Monoclinic W3MoS2Te6 from first principles

The starting structure is that of WTe2 (Pmn2_1), with 1/4 of the Te replaced by S and 1/4 of the W replaced by Mo in one ordered arrangement.

Method
Structure relaxed by PBE+D3(BJ) in the program VASP.

Computing times, on virtual CPUs of a shared server
Method | k-points | One run
PBE+D3(BJ) (VASP) | 6×10×3 | 3.8 min on 4 CPUs
One run is the wall time to compute the 12-atom cell from scratch, at fixed geometry with those k-points, plus any analysis of its bands, orbitals and charges, which differs between methods.

The density of states is a broadened average over interpolated bands, and can be 20% or more from the value at the Fermi level itself. The formation energy's elemental references include the S8 molecule.

Structure
The crystal is monoclinic, Pm (No. 6), with a = 6.249 Å, b = 3.363 Å, c = 13.155 Å, β = 92.2°. Its sites are S 1b (0.746, 1/2, 0.6362), 1b (0.096, 1/2, 0.8479); Mo 1b (0.994, 1/2, 0.4999); Te 1b (0.763, 1/2, 0.0903), 1a (0.254, 0, 0.6243), 1a (0.279, 0, 0.1380), 1a (0.877, 0, 0.3476), 1a (0.607, 0, 0.8604), 1b (0.374, 1/2, 0.3953); W 1a (0.008, 0, 0.9696), 1b (0.365, 1/2, 0.9844), 1a (0.638, 0, 0.5156).

Properties
Property | PBE+D3(BJ)
Formation energy (eV/atom) | −0.308
Volume per atom (Å³) | 23.02
Density of states within 0.4 eV of E_F (states/eV per atom) | 0.31

It has no band gap in PBE+D3(BJ), and the states at the Fermi level are mainly W d and Te p.